Relaxed structures: InBP2

In InBP2, one In atom in 8 was replaced by Zn, Ge or Sn. All runs used one cell of 32 atoms, in which the atoms and the lattice relaxed.

InBP2 (P-4m2), relaxed in PBE (GPAW):
{"group": "P-4m2", "cell": {"a": 3.585, "c": 5.611}, "sites": [["B", "1a", 0, 0, 0], ["In", "1c", 0.5, 0.5, 0.5], ["P", "2g", 0, 0.5, 0.1877]]}

Ge substituting for In in InBP2 (P-4m2), 1 in 8, relaxed in PBE (GPAW) (doubtful):
{"group": "I-42m", "cell": {"a": 10.132, "c": 11.088}, "sites": [["B", "16j", 0.0034, 0.2493, 0.2469], ["Ge", "2a", 0, 0, 0], ["In", "2b", 0, 0, 0.5], ["In", "4c", 0, 0.5, 0], ["In", "8i", 0.2488, 0.2488, 0.5013], ["P", "8i", 0.1208, 0.1208, 0.8516], ["P", "8i", 0.1254, 0.1254, 0.3419], ["P", "16j", 0.1228, 0.3722, 0.6579]]}

Sn substituting for In in InBP2 (P-4m2), 1 in 8, relaxed in PBE (GPAW) (doubtful):
{"group": "I-42m", "cell": {"a": 10.166, "c": 11.174}, "sites": [["B", "16j", 0.0021, 0.2506, 0.2496], ["In", "2b", 0, 0, 0.5], ["In", "4c", 0, 0.5, 0], ["In", "8i", 0.248, 0.248, 0.5013], ["P", "8i", 0.125, 0.125, 0.3428], ["P", "8i", 0.1267, 0.1267, 0.8441], ["P", "16j", 0.1239, 0.3741, 0.657], ["Sn", "2a", 0, 0, 0]]}
